Relaxed structures: YbAu3

Films of YbAu3 with (100) faces were cut to different thicknesses. Each has the bulk's composition, and bare surfaces. The in-plane lattice was held at the bulk's, and all atoms relaxed.

YbAu3 (Pmmn), relaxed in r2SCAN (doubtful):
{"group": "Pmmn", "origin": 2, "cell": {"a": 4.97, "b": 6.049, "c": 5.215}, "sites": [["Au", "2b", 0.25, 0.75, 0.177], ["Au", "4e", 0.25, 0.5035, 0.6653], ["Yb", "2a", 0.25, 0.25, 0.1583]]}

The (100) surface of YbAu3 (Pmmn), 4.9 Å film, relaxed in r2SCAN (doubtful):
8
Lattice="6.0525 0 0 0 5.2118 0 0 0 15.4689" pbc="T T F"
Au 1.585 1.303 6.197
Au 4.467 1.303 6.197
Yb 0 3.909 6.726
Au 3.026 3.909 6.69
Yb 3.026 1.303 8.743
Au 0 1.303 8.778
Au 1.441 3.909 9.272
Au 4.611 3.909 9.272

The (100) surface of YbAu3 (Pmmn), 4.9 Å film, relaxed in PBEsol:
8
Lattice="5.8896 0 0 0 5.1967 0 0 0 15.4689" pbc="T T F"
Au 1.543 1.299 6.228
Au 4.347 1.299 6.228
Yb 0 3.898 6.692
Au 2.945 3.898 6.738
Au 0 1.299 8.731
Yb 2.945 1.299 8.777
Au 1.402 3.898 9.241
Au 4.488 3.898 9.241

The (100) surface of YbAu3 (Pmmn), 7.4 Å film, relaxed in r2SCAN (doubtful):
12
Lattice="6.0525 0 0 0 5.2118 0 0 0 17.9377" pbc="T T F"
Au 1.593 1.728 6.465
Au 4.459 1.728 6.465
Au 3.026 4.329 6.533
Yb 0 4.368 6.463
Au 0 0.889 8.969
Yb 3.026 0.866 8.969
Au 1.445 3.495 8.969
Au 4.608 3.495 8.969
Au 3.026 4.329 11.404
Au 1.593 1.728 11.473
Au 4.459 1.728 11.473
Yb 0 4.368 11.474

The (100) surface of YbAu3 (Pmmn), 7.4 Å film, relaxed in PBEsol:
12
Lattice="5.8896 0 0 0 5.1967 0 0 0 17.9377" pbc="T T F"
Au 1.534 1.73 6.51
Au 4.356 1.73 6.51
Yb 0 4.361 6.459
Au 2.945 4.32 6.555
Yb 2.945 0.847 8.969
Au 0 0.872 8.969
Au 1.418 3.475 8.969
Au 4.471 3.475 8.969
Au 1.534 1.73 11.427
Au 4.356 1.73 11.427
Au 2.945 4.32 11.383
Yb 0 4.361 11.479

The (100) surface of YbAu3 (Pmmn), 9.9 Å film, relaxed in r2SCAN (doubtful):
16
Lattice="6.0525 0 0 0 5.2118 0 0 0 20.4066" pbc="T T F"
Au 1.597 1.605 6.44
Au 4.455 1.605 6.44
Yb 0 4.237 6.454
Au 3.026 4.2 6.55
Au 0 0.864 8.904
Yb 3.026 0.804 8.95
Au 1.463 3.449 8.998
Au 4.589 3.449 8.998
Au 1.563 1.762 11.409
Au 4.49 1.762 11.409
Au 3.026 4.347 11.503
Yb 0 4.408 11.456
Au 0 1.012 13.856
Yb 3.026 0.974 13.952
Au 1.429 3.607 13.967
Au 4.624 3.607 13.967

The (100) surface of YbAu3 (Pmmn), 9.9 Å film, relaxed in PBEsol:
16
Lattice="5.8896 0 0 0 5.1967 0 0 0 20.4066" pbc="T T F"
Au 1.537 1.664 6.499
Au 4.353 1.664 6.499
Yb 0 4.291 6.454
Au 2.945 4.251 6.568
Au 0 0.87 8.94
Yb 2.945 0.809 8.964
Au 1.435 3.446 8.995
Au 4.455 3.446 8.995
Au 1.51 1.751 11.411
Au 4.379 1.751 11.411
Yb 0 4.388 11.442
Au 2.945 4.326 11.466
Au 0 0.945 13.839
Au 1.408 3.533 13.907
Au 4.482 3.533 13.907
Yb 2.945 0.906 13.952
